Relaxed structures: In4As3Sb

A uniaxial stress strained In4As3Sb along [100]. Positive strain is tensile. Indices refer to the conventional cell of the ordered crystal (Cm). On the cubic axes of the simpler crystal in which As and Sb aren't told apart, [100] is of the type <332>. The atoms and the rest of the lattice relaxed, so that the only stress is the imposed one.

In4As3Sb (Cm), relaxed in PBEsol (VASP):
{"group": "Cm", "cell": {"a": 14.533, "b": 4.384, "c": 7.598, "beta": 100.07}, "sites": [["As", "2a", 0.0013, 0, 0.0061], ["As", "2a", 0.2497, 0.5, 0.2486], ["As", "2a", 0.4979, 0, 0.4951], ["In", "2a", 0.1822, 0.5, 0.5464], ["In", "2a", 0.1854, 0, 0.0744], ["In", "2a", 0.435, 0.5, 0.3129], ["In", "2a", 0.4473, 0, 0.8155], ["Sb", "2a", 0.2512, 0, 0.751]]}

In4As3Sb (Cm), -1.6% uniaxial strain along [100], relaxed in PBEsol (VASP):
{"group": "Cm", "cell": {"a": 14.3, "b": 4.395, "c": 7.634, "beta": 99.7}, "sites": [["As", "2a", 0.0004, 0, 0.0054], ["As", "2a", 0.2491, 0.5, 0.2479], ["As", "2a", 0.497, 0, 0.4949], ["In", "2a", 0.183, 0.5, 0.5468], ["In", "2a", 0.1862, 0, 0.075], ["In", "2a", 0.4359, 0.5, 0.3135], ["In", "2a", 0.4481, 0, 0.8161], ["Sb", "2a", 0.2502, 0, 0.7503]]}

In4As3Sb (Cm), -0.8% uniaxial strain along [100], relaxed in PBEsol (VASP):
{"group": "Cm", "cell": {"a": 14.416, "b": 4.388, "c": 7.616, "beta": 99.88}, "sites": [["As", "2a", 0.0008, 0, 0.0058], ["As", "2a", 0.2494, 0.5, 0.2483], ["As", "2a", 0.4974, 0, 0.495], ["In", "2a", 0.1826, 0.5, 0.5465], ["In", "2a", 0.1858, 0, 0.0747], ["In", "2a", 0.4355, 0.5, 0.3132], ["In", "2a", 0.4477, 0, 0.8158], ["Sb", "2a", 0.2507, 0, 0.7507]]}

In4As3Sb (Cm), +0.8% uniaxial strain along [100], relaxed in PBEsol (VASP):
{"group": "Cm", "cell": {"a": 14.649, "b": 4.379, "c": 7.581, "beta": 100.27}, "sites": [["As", "2a", 0.0017, 0.5, 0.5049], ["As", "2a", 0.25, 0, 0.751], ["As", "2a", 0.4984, 0.5, 0.9936], ["In", "2a", 0.053, 0.5, 0.1848], ["In", "2a", 0.0654, 0, 0.6875], ["In", "2a", 0.3149, 0.5, 0.9259], ["In", "2a", 0.3182, 0, 0.4537], ["Sb", "2a", 0.2484, 0.5, 0.2486]]}

In4As3Sb (Cm), +1.6% uniaxial strain along [100], relaxed in PBEsol (VASP):
{"group": "Cm", "cell": {"a": 14.765, "b": 4.375, "c": 7.564, "beta": 100.49}, "sites": [["As", "2a", 0.0014, 0.5, 0.5048], ["As", "2a", 0.2498, 0, 0.7505], ["As", "2a", 0.498, 0.5, 0.9934], ["In", "2a", 0.0533, 0.5, 0.1852], ["In", "2a", 0.0657, 0, 0.6879], ["In", "2a", 0.3153, 0.5, 0.9261], ["In", "2a", 0.3186, 0, 0.4539], ["Sb", "2a", 0.248, 0.5, 0.2482]]}

In4As3Sb (Cm), +1.6% uniaxial strain along [100], other dimensions held, relaxed in PBEsol (VASP):
{"group": "Cm", "cell": {"a": 14.765, "b": 4.384, "c": 7.602, "beta": 100.23}, "sites": [["As", "2a", 0.0014, 0.5, 0.5048], ["As", "2a", 0.2499, 0, 0.7506], ["As", "2a", 0.4981, 0.5, 0.9935], ["In", "2a", 0.0533, 0.5, 0.1851], ["In", "2a", 0.0656, 0, 0.6877], ["In", "2a", 0.3151, 0.5, 0.926], ["In", "2a", 0.3184, 0, 0.4538], ["Sb", "2a", 0.2482, 0.5, 0.2484]]}
